Crystal record: Fe2PtNi (P2/m)

The starting structure is that of Ni (Fm-3m), with 1/2 of the Ni replaced by Fe and 1/4 of the Ni replaced by Pt in one ordered arrangement.

VASP relaxed the cell in PBE, with PBE PAW potentials (Fe, Ni, Pt), a 450 eV cutoff, Gaussian smearing of 0.1 eV. A copy was also relaxed with the machine-learned potential PET-OMat-S.

Computing times, on virtual CPUs of a shared server
Method | k-points | One run
PBE (VASP) | 9×14×9 | 1.9 min on 4 CPUs
PET-OMat-S | n/a | under 1 s on 1 CPU
One run is the wall time to compute the 4-atom cell from scratch, at fixed geometry with those k-points, plus any analysis of its bands, orbitals and charges, which differs between methods.

The density of states is a broadened average over interpolated bands, and can be 20% or more from the value at the Fermi level itself. The Fermi velocity is from interpolated bands, which at times puts it 10 to 20% too low. Bulk Fe2PtNi was computed with parallel spins. At its relaxed geometry under PBE, the lower of two antiparallel starts ends about 30 meV per magnetic atom higher, and no other order was tried.

Monoclinic, P2/m (No. 10), with a = 4.466 Å, b = 2.663 Å, c = 4.525 Å, β = 108.4°
Fe 1a (0, 0, 0), 1e (1/2, 1/2, 0)
Ni 1g (1/2, 0, 1/2)
Pt 1f (0, 1/2, 1/2)

Property | PBE | PET-OMat-S
Formation energy (eV/atom) | −0.076 | −0.089
Spin moment per atom (μB) | 1.60 | n/a
Volume per atom (Å³) | 12.76 | 12.71
Bulk modulus (GPa) | n/a | 165
Density of states at E_F (states/eV per atom) | 0.89 | n/a
Mean Fermi velocity (10⁵ m/s) | 3.1 | n/a

It has no band gap in PBE, and the states at the Fermi level are mainly Fe d and Ni d. The force field EAM has no result, as it relaxes the parent to another structure.

At 0 K, PET-OMat-S finds no imaginary vibration in a supercell of 64 atoms.